CuNi7Sn8 (P-3m1)

This crystal was modelled from PtSn (P63/mmc) by replacing 87.5% of the Pt by Ni in an ordered pattern, then replacing Pt by Cu.

How was it computed?
r2SCAN: meta-GGA DFT, gave the structure
PBEsol: plane-wave DFT, relaxed for itself
SevenNet-0: machine-learned potential, relaxed for itself

Computing times, on virtual CPUs of a shared AMD EPYC server
Method | k-points | One run
r2SCAN | 6×4×4 | 92 s on 1 CPU
PBEsol | 6×4×4 | 62 s on 1 CPU
SevenNet-0 | n/a | under 1 s on 1 CPU
One run is the wall time to compute the 16-atom cell from scratch, at fixed geometry with those k-points, plus any analysis of its bands, orbitals and charges, which differs between methods.

The properties listed below are for a state with no moment on Ni. The density of states is a broadened average over interpolated bands, and can be 20% or more from the value at the Fermi level itself.

Where are the atoms?
The crystal is trigonal (P-3m1). Its primitive cell in extended XYZ format, in Å:
16
Lattice="0 0 -5.0378 6.8725 3.9678 0 0 -7.9357 0" pbc="T T T"
Sn 4.602 -4.002 -3.803
Sn 4.602 0.035 -3.803
Sn 1.145 -5.952 -3.773
Sn 1.106 -1.984 -3.803
Sn 5.767 -1.984 -1.235
Sn 5.727 1.984 -1.265
Sn 2.271 -4.002 -1.235
Sn 2.271 0.035 -1.235
Ni 0 0 0
Ni 0 -3.968 0
Ni 3.436 1.984 0
Ni 3.436 -1.984 0
Ni 0 0 -2.519
Ni 0 -3.968 -2.519
Ni 3.436 1.984 -2.519
Cu 3.436 -1.984 -2.519

What does the calculation predict?
Property | r2SCAN | PBEsol | SevenNet-0
Formation energy (eV/atom) | −0.185 | −0.277 | −0.235
Volume per atom (Å³) | 17.17 | 16.92 | 17.64
Bulk modulus (GPa) | 121 | 124 | 103
Density of states within 0.4 eV of E_F (states/eV per atom) | 0.45 | 0.47 | n/a
Shear modulus (GPa) | 55 | 54 | 25
Debye temperature from elasticity (K) | 327 | 322 | 225

It has no band gap in r2SCAN.

What is known of its stability?
At 0 K, PBEsol finds no imaginary vibration at the zone centre.